Relaxed structures: SnMoS4

In SnMoS4 at 4 GPa, every S atom was replaced by Se or Te. Each began in the structure of SnMoS4, and the atoms and the lattice relaxed at 4 GPa within its symmetry.

SnMoSe4 (P3m1), at 4 GPa, relaxed in rev-vdW-DF2 (VASP):
{"group": "P3m1", "cell": {"a": 3.565, "c": 11.697}, "sites": [["Mo", "1a", 0, 0, 0.1271], ["Se", "1a", 0, 0, 0.7672], ["Se", "1b", "1/3", "2/3", 0.4789], ["Se", "1b", "1/3", "2/3", 0.9936], ["Se", "1c", "2/3", "1/3", 0.2596], ["Sn", "1c", "2/3", "1/3", 0.6236]]}

SnMoTe4 (P3m1), at 4 GPa, relaxed in rev-vdW-DF2 (VASP):
{"group": "P3m1", "cell": {"a": 3.578, "c": 13.877}, "sites": [["Mo", "1a", 0, 0, 0.1268], ["Sn", "1c", "2/3", "1/3", 0.6237], ["Te", "1a", 0, 0, 0.7815], ["Te", "1b", "1/3", "2/3", 0.4642], ["Te", "1b", "1/3", "2/3", 0.9969], ["Te", "1c", "2/3", "1/3", 0.2569]]}
